Relaxed structures: Sc2TaFe

In Sc2TaFe, every Fe atom was replaced by Mn or Co. Each began in the structure of Sc2TaFe, and the atoms and the lattice relaxed within its symmetry.

Sc2TaFe (Imm2), relaxed in PBEsol (our DFT code):
{"group": "Imm2", "cell": {"a": 3.146, "b": 4.728, "c": 9.45}, "sites": [["Fe", "2b", 0, 0.5, 0.2754], ["Sc", "2a", 0, 0, 0.9999], ["Sc", "2b", 0, 0.5, 0.7902], ["Ta", "2a", 0, 0, 0.5835]]}

Sc2TaFe (Imm2), relaxed in LDA (VASP):
{"group": "Imm2", "cell": {"a": 3.112, "b": 4.675, "c": 9.34}, "sites": [["Fe", "2b", 0, 0.5, 0.2763], ["Sc", "2a", 0, 0, 0.9997], ["Sc", "2b", 0, 0.5, 0.7902], ["Ta", "2a", 0, 0, 0.5829]]}

Sc2TaFe (Imm2), relaxed in OFR2 (VASP):
{"group": "Imm2", "cell": {"a": 3.159, "b": 4.75, "c": 9.505}, "sites": [["Fe", "2b", 0, 0.5, 0.2755], ["Sc", "2a", 0, 0, 0.9992], ["Sc", "2b", 0, 0.5, 0.7903], ["Ta", "2a", 0, 0, 0.584]]}

Sc2TaFe (Imm2), relaxed in r2SCAN+rVV10 (our DFT code):
{"group": "Imm2", "cell": {"a": 3.165, "b": 4.758, "c": 9.516}, "sites": [["Fe", "2b", 0, 0.5, 0.276], ["Sc", "2a", 0, 0, 0.9989], ["Sc", "2b", 0, 0.5, 0.7903], ["Ta", "2a", 0, 0, 0.5839]]}

Sc2TaFe (Imm2), relaxed in HSE06 (our DFT code):
{"group": "Imm2", "cell": {"a": 3.168, "b": 4.771, "c": 9.578}, "sites": [["Fe", "2b", 0, 0.5, 0.2781], ["Sc", "2a", 0, 0, 0.9975], ["Sc", "2b", 0, 0.5, 0.7908], ["Ta", "2a", 0, 0, 0.5827]]}

Sc2TaMn (Imm2), relaxed in PBEsol (our DFT code):
{"group": "Imm2", "cell": {"a": 3.199, "b": 4.766, "c": 9.387}, "sites": [["Mn", "2b", 0, 0.5, 0.2714], ["Sc", "2a", 0, 0, 0.0016], ["Sc", "2b", 0, 0.5, 0.7912], ["Ta", "2a", 0, 0, 0.585]]}

Sc2TaMn (Imm2), relaxed in r2SCAN+rVV10 (our DFT code):
{"group": "Imm2", "cell": {"a": 3.222, "b": 4.804, "c": 9.454}, "sites": [["Mn", "2b", 0, 0.5, 0.2718], ["Sc", "2a", 0, 0, 0.0002], ["Sc", "2b", 0, 0.5, 0.7914], ["Ta", "2a", 0, 0, 0.5857]]}

Sc2TaCo (Imm2), relaxed in PBEsol (our DFT code):
{"group": "Imm2", "cell": {"a": 3.174, "b": 4.69, "c": 9.463}, "sites": [["Co", "2b", 0, 0.5, 0.2759], ["Sc", "2a", 0, 0, 0.0015], ["Sc", "2b", 0, 0.5, 0.7907], ["Ta", "2a", 0, 0, 0.5809]]}

Sc2TaCo (Imm2), relaxed in LDA (VASP):
{"group": "Imm2", "cell": {"a": 3.138, "b": 4.637, "c": 9.345}, "sites": [["Co", "2b", 0, 0.5, 0.2771], ["Sc", "2a", 0, 0, 0.0016], ["Sc", "2b", 0, 0.5, 0.7908], ["Ta", "2a", 0, 0, 0.5796]]}

Sc2TaCo (Imm2), relaxed in OFR2 (VASP):
{"group": "Imm2", "cell": {"a": 3.193, "b": 4.713, "c": 9.504}, "sites": [["Co", "2b", 0, 0.5, 0.2753], ["Sc", "2a", 0, 0, 0.0007], ["Sc", "2b", 0, 0.5, 0.7906], ["Ta", "2a", 0, 0, 0.5825]]}

Sc2TaCo (Imm2), relaxed in r2SCAN+rVV10 (our DFT code):
{"group": "Imm2", "cell": {"a": 3.205, "b": 4.72, "c": 9.505}, "sites": [["Co", "2b", 0, 0.5, 0.2757], ["Sc", "2a", 0, 0, 0.0002], ["Sc", "2b", 0, 0.5, 0.7904], ["Ta", "2a", 0, 0, 0.5829]]}

Sc2TaCo (Imm2), relaxed in HSE06 (our DFT code):
{"group": "Imm2", "cell": {"a": 3.216, "b": 4.745, "c": 9.514}, "sites": [["Co", "2b", 0, 0.5, 0.2771], ["Sc", "2a", 0, 0, 0.9987], ["Sc", "2b", 0, 0.5, 0.7901], ["Ta", "2a", 0, 0, 0.5832]]}
